Crystal record: FeCoGa2 (P21)

FeCoGa2 was modelled from FeCoSi2 (P21) by replacing Si by Ga.

How was it computed?
We optimised the atoms and lattice with plane-wave PBEsol in VASP, keeping the symmetry. For comparison we relaxed it with the machine-learned potential SevenNet-l3i5.

Computing times, on virtual CPUs of a shared server
Method | k-points | One run
PBEsol (VASP) | 8×8×8 | 3 min on 12 CPUs
SevenNet-l3i5 | n/a | under 1 s on 1 CPU
One run is the wall time to compute the 8-atom cell from scratch, at fixed geometry with those k-points, plus any analysis of its bands, orbitals and charges, which differs between methods.

The density of states is a broadened average over interpolated bands, and can be 20% or more from the value at the Fermi level itself. Bulk FeCoGa2 was computed with parallel spins. At its relaxed geometry under PBEsol, one antiparallel start ends about 75 meV per magnetic atom higher, and no other order was tried.

Where are the atoms?
data_FeCoGa2
_symmetry_space_group_name_H-M 'P21'
_symmetry_Int_Tables_number 4
_cell_length_a 4.627
_cell_length_b 4.574
_cell_length_c 4.639
_cell_angle_alpha 90
_cell_angle_beta 90.27
_cell_angle_gamma 90
loop_
_atom_site_label
_atom_site_fract_x
_atom_site_fract_y
_atom_site_fract_z
Ga1 0.6044 0.1589 0.6431
Ga2 0.9179 0.3456 0.1613
Fe1 0.4076 0.1404 0.1251
Co1 0.1167 0.3551 0.6513

What does the calculation predict?
Property | PBEsol | SevenNet-l3i5
Formation energy (eV/atom) | −0.182 | −0.169
Spin moment per atom (μB) | 0.56 | n/a
Volume per atom (Å³) | 12.27 | 13.00
Bulk modulus (GPa) | n/a | 116
Density of states at E_F (states/eV per atom) | 0.94 | n/a

It has no band gap in PBEsol, and the states at the Fermi level are mainly Fe d and Co d.

What is known of its stability?
At 0 K, SevenNet-l3i5 finds no imaginary vibration in a supercell of 64 atoms.